Crystal record: In2NbVO8 (I-4)

In2NbVO8 was modelled from ScVO4 (I41/a) by replacing Sc by In, then replacing 50% of the V by Nb in an ordered pattern.

Method
We optimised the atoms and lattice with plane-wave r2SCAN in VASP, keeping the symmetry. We then ran LDA+U (GPAW; U = 3.25 eV on V 3d) on the result. For comparison we relaxed it with the hybrid HSE06 (VASP) and PBEsol (VASP).

Computing times, on virtual CPUs of a shared Intel Xeon server
Method | k-points | One run
r2SCAN (VASP) | 5×5×5 | not given
PBEsol (VASP) | 5×5×5 | not given
LDA+U (GPAW) | 5×5×5 | 5 min on 2 CPUs
SCAN (VASP) | 5×5×5 | not given
DD-r2SCANH (VASP) | 3×3×3 | not given
HSE06 (VASP) | 3×3×3 | not given
RPA@r2SCAN (VASP) | n/a | not given
One run is the wall time to compute the 12-atom cell from scratch, at fixed geometry with those k-points, plus any analysis of its bands, orbitals and charges, which differs between methods. One run of DD-r2SCANH (VASP) leaves out the run for its permittivity. Semilocal runs correct the energies, forces and stresses of HSE06 (VASP) for a coarse k-mesh, and a single run's time leaves them out. The RPA's time for a cell covers about twenty starts of its program, on the primitive cell and several k-meshes, which count as one run.

The HSE06 k-mesh is coarse, which can put its gap about 0.05 eV off.

Structure
Tetragonal, I-4 (No. 82), with a = 5.003 Å, c = 10.813 Å
O 8g (0.275, 0.312, 0.0854), 8g (0.323, 0.279, 0.3348)
In 2c (0, 1/2, 1/4), 2a (0, 0, 0)
Nb 2d (1/2, 0, 1/4)
V 2b (0, 0, 1/2)

Nb has 4 O at 1.89 Å; V has 4 O at 1.73 Å; In has 8 O at 2.16 to 2.44 Å.

Properties
Property | r2SCAN | HSE06 | PBEsol | LDA+U
Band gap (eV) | 2.40 | 3.61 | 1.93 | 2.11
Formation energy (eV/atom) | −2.377 | −2.193 | −2.183 | n/a
Volume per atom (Å³) | 11.28 | 11.23 | 11.17 | n/a
Mean static permittivity | n/a | n/a | 25.9 | n/a
Harmonic-mean electron mass (m_e) | n/a | n/a | 1.433 | n/a
Harmonic-mean hole mass (m_e) | 1.90 | 1.83 | 1.90 | 1.93
Long-wavelength refractive index | n/a | n/a | 2.41 | n/a

In r2SCAN the gap is indirect; the valence edge is mainly O p; the conduction edge is mainly V d.

Stability
At 0 K, r2SCAN finds it unstable against strain. The RPA's numerical error is about 5 meV per atom in a crystal with a clear gap and 15 in one without, or at times three times that, so it doesn't resolve smaller differences. In RPA@r2SCAN (VASP), at the r2SCAN geometry, this crystal's formation energy from the elements is −2.241 eV/atom.